Relaxed structures: Pt5Ni4Cu

The amount of Ga in Pt5Ni4Cu was varied, by putting it in place of one Pt atom (site 1 of 3) in cells of 20 and 10 atoms. In each cell the atoms and the lattice relaxed.

Pt5Ni4Cu (P4/mmm), spin-polarized, relaxed in OFR2 (VASP):
{"group": "P4/mmm", "cell": {"a": 2.699, "c": 17.843}, "sites": [["Cu", "1b", 0, 0, 0.5], ["Ni", "2g", 0, 0, 0.0995], ["Ni", "2g", 0, 0, 0.2986], ["Pt", "1c", 0.5, 0.5, 0], ["Pt", "2h", 0.5, 0.5, 0.1992], ["Pt", "2h", 0.5, 0.5, 0.3972]]}

Ga substituting for Pt (site 1 of 3) in Pt5Ni4Cu (P4/mmm), 10% Ga, spin-polarized, relaxed in PBEsol (our DFT code):
{"group": "I4/mmm", "cell": {"a": 3.794, "c": 35.643}, "sites": [["Cu", "4d", 0, 0.5, 0.25], ["Ga", "2a", 0, 0, 0], ["Ni", "8g", 0, 0.5, 0.049], ["Ni", "8g", 0, 0.5, 0.1487], ["Pt", "2b", 0, 0, 0.5], ["Pt", "4e", 0, 0, 0.0993], ["Pt", "4e", 0, 0, 0.1982], ["Pt", "4e", 0, 0, 0.3017], ["Pt", "4e", 0, 0, 0.4015]]}

Ga substituting for Pt (site 1 of 3) in Pt5Ni4Cu (P4/mmm), 20% Ga, spin-polarized, relaxed in PBEsol (our DFT code):
10
Lattice="2.7125 0 0 0 2.7125 0 0 0 17.2472" pbc="T T T"
Ga 1.356 1.356 0
Ni 0 0 1.521
Pt 1.356 1.356 3.324
Ni 0 0 5.068
Pt 1.356 1.356 6.807
Cu 0 0 8.624
Pt 1.356 1.356 10.441
Ni 0 0 12.179
Pt 1.356 1.356 13.923
Ni 0 0 15.726

Ga substituting for Pt (site 1 of 3) in Pt5Ni4Cu (P4/mmm), 20% Ga, spin-polarized, relaxed in OFR2 (VASP):
10
Lattice="2.7184 0 0 0 2.7184 0 0 0 17.2312" pbc="T T T"
Ga 1.359 1.359 0
Ni 0 0 1.514
Pt 1.359 1.359 3.319
Ni 0 0 5.059
Pt 1.359 1.359 6.796
Cu 0 0 8.616
Pt 1.359 1.359 10.435
Ni 0 0 12.172
Pt 1.359 1.359 13.912
Ni 0 0 15.717
